Relaxed structures: Ag3Zn

Films of Ag3Zn with (111) faces were cut to different thicknesses. Each has the bulk's composition, and bare surfaces. The in-plane lattice was held at the bulk's, and all atoms relaxed.

The (111) surface of Ag3Zn (Pm-3m), 4.6 Å film, relaxed in PBEsol (VASP):
8
Lattice="5.6555 0 0 -2.8278 4.8978 0 0 0 15.3089" pbc="T T F"
Ag 0 1.638 6.481
Ag -1.409 4.079 6.481
Ag 1.409 4.079 6.481
Zn 2.828 1.633 6.6
Zn 0 3.265 8.709
Ag 1.418 0.819 8.828
Ag 4.237 0.819 8.828
Ag 2.828 3.26 8.828

The (111) surface of Ag3Zn (Pm-3m), 6.9 Å film, relaxed in PBEsol (VASP):
12
Lattice="5.6555 0 0 -2.8278 4.8978 0 0 0 17.6177" pbc="T T F"
Ag 0 1.647 6.491
Zn 2.828 1.633 6.468
Ag -1.401 4.074 6.491
Ag 1.401 4.074 6.491
Ag 1.414 0.816 8.809
Ag 4.242 0.816 8.809
Zn 0 3.265 8.809
Ag 2.828 3.265 8.809
Zn 0 0 11.15
Ag -1.401 2.456 11.127
Ag 1.401 2.456 11.127
Ag 0 4.883 11.127

The (111) surface of Ag3Zn (Pm-3m), 9.2 Å film, relaxed in PBEsol (VASP):
16
Lattice="5.6555 0 0 -2.8278 4.8978 0 0 0 19.9266" pbc="T T F"
Ag 0 1.642 6.501
Zn 2.828 1.633 6.534
Ag -1.406 4.077 6.501
Ag 1.406 4.077 6.501
Ag 1.407 0.812 8.821
Ag 4.249 0.812 8.821
Zn 0 3.265 8.777
Ag 2.828 3.274 8.821
Zn 0 0 11.15
Ag -1.407 2.453 11.105
Ag 1.407 2.453 11.105
Ag 0 4.889 11.105
Ag 0 1.623 13.426
Zn 2.828 1.633 13.393
Ag -1.422 4.086 13.426
Ag 1.422 4.086 13.426
